Relaxed structures: MnAlSi

In MnAlSi, every Al atom was replaced by Ga or In. Each began in the structure of MnAlSi, and the atoms and the lattice relaxed within its symmetry.

MnAlSi (Pnma), relaxed in r2SCAN+rVV10:
{"group": "Pnma", "cell": {"a": 6.004, "b": 3.017, "c": 7.81}, "sites": [["Al", "4c", 0.1273, 0.25, 0.4122], ["Mn", "4c", 0.1238, 0.25, 0.7554], ["Si", "4c", 0.1247, 0.25, 0.0952]]}

MnAlSi (Pnma), relaxed in HSEsol:
{"group": "Pnma", "cell": {"a": 5.938, "b": 2.984, "c": 7.791}, "sites": [["Al", "4c", 0.1267, 0.25, 0.4107], ["Mn", "4c", 0.124, 0.25, 0.7555], ["Si", "4c", 0.1257, 0.25, 0.0974]]}

MnGaSi (Pnma), relaxed in PBEsol:
{"group": "Pnma", "cell": {"a": 6.115, "b": 3.047, "c": 7.738}, "sites": [["Ga", "4c", 0.1274, 0.25, 0.4165], ["Mn", "4c", 0.1244, 0.25, 0.7565], ["Si", "4c", 0.1208, 0.25, 0.0945]]}

MnGaSi (Pnma), relaxed in r2SCAN:
{"group": "Pnma", "cell": {"a": 6.122, "b": 3.051, "c": 7.739}, "sites": [["Ga", "4c", 0.1277, 0.25, 0.4165], ["Mn", "4c", 0.1246, 0.25, 0.7563], ["Si", "4c", 0.1206, 0.25, 0.0949]]}

MnGaSi (Pnma), relaxed in r2SCAN+rVV10:
{"group": "Pnma", "cell": {"a": 6.107, "b": 3.043, "c": 7.725}, "sites": [["Ga", "4c", 0.1274, 0.25, 0.4165], ["Mn", "4c", 0.1246, 0.25, 0.7562], ["Si", "4c", 0.1208, 0.25, 0.0948]]}

MnGaSi (Pnma), relaxed in HSEsol:
{"group": "Pnma", "cell": {"a": 6.04, "b": 3.009, "c": 7.707}, "sites": [["Ga", "4c", 0.1279, 0.25, 0.4159], ["Mn", "4c", 0.125, 0.25, 0.7554], ["Si", "4c", 0.1207, 0.25, 0.0978]]}

MnInSi (Pnma), unstable to distortion according to a learned potential, relaxed in PBEsol:
{"group": "Pnma", "cell": {"a": 6.678, "b": 3.274, "c": 8.071}, "sites": [["In", "4c", 0.1378, 0.25, 0.4184], ["Mn", "4c", 0.1033, 0.25, 0.7726], ["Si", "4c", 0.0949, 0.25, 0.088]]}

MnInSi (Pnma), unstable to distortion according to a learned potential, relaxed in r2SCAN:
{"group": "Pnma", "cell": {"a": 6.75, "b": 3.295, "c": 8.07}, "sites": [["In", "4c", 0.1376, 0.25, 0.4186], ["Mn", "4c", 0.1012, 0.25, 0.7747], ["Si", "4c", 0.0919, 0.25, 0.087]]}

MnInSi (Pnma), unstable to distortion according to a learned potential, relaxed in r2SCAN+rVV10:
{"group": "Pnma", "cell": {"a": 6.691, "b": 3.275, "c": 8.066}, "sites": [["In", "4c", 0.1375, 0.25, 0.4188], ["Mn", "4c", 0.1039, 0.25, 0.7722], ["Si", "4c", 0.0943, 0.25, 0.0888]]}

MnInSi (Pnma), held on the lattice of MnAlSi, relaxed in HSE06:
{"group": "Pnma", "cell": {"a": 5.979, "b": 3.005, "c": 7.825}, "sites": [["In", "4c", 0.1421, 0.25, 0.4205], ["Mn", "4c", 0.1206, 0.25, 0.7532], ["Si", "4c", 0.1071, 0.25, 0.1042]]}

MnInSi (Pnma), held on the lattice of MnAlSi, relaxed in PBEsol:
{"group": "Pnma", "cell": {"a": 6.025, "b": 3.024, "c": 7.812}, "sites": [["In", "4c", 0.1411, 0.25, 0.4201], ["Mn", "4c", 0.1193, 0.25, 0.7543], ["Si", "4c", 0.1065, 0.25, 0.1007]]}

MnInSi (Pnma), held on the lattice of MnAlSi, relaxed in r2SCAN:
{"group": "Pnma", "cell": {"a": 6.014, "b": 3.022, "c": 7.819}, "sites": [["In", "4c", 0.1412, 0.25, 0.42], ["Mn", "4c", 0.1197, 0.25, 0.7541], ["Si", "4c", 0.1063, 0.25, 0.1011]]}

MnInSi (Pnma), held on the lattice of MnAlSi, relaxed in r2SCAN+rVV10:
{"group": "Pnma", "cell": {"a": 6.004, "b": 3.017, "c": 7.809}, "sites": [["In", "4c", 0.141, 0.25, 0.42], ["Mn", "4c", 0.1198, 0.25, 0.754], ["Si", "4c", 0.1065, 0.25, 0.101]]}

MnInSi (Pnma), held on the lattice of MnAlSi, relaxed in HSEsol:
{"group": "Pnma", "cell": {"a": 5.938, "b": 2.984, "c": 7.791}, "sites": [["In", "4c", 0.142, 0.25, 0.4205], ["Mn", "4c", 0.1209, 0.25, 0.7527], ["Si", "4c", 0.1074, 0.25, 0.1046]]}
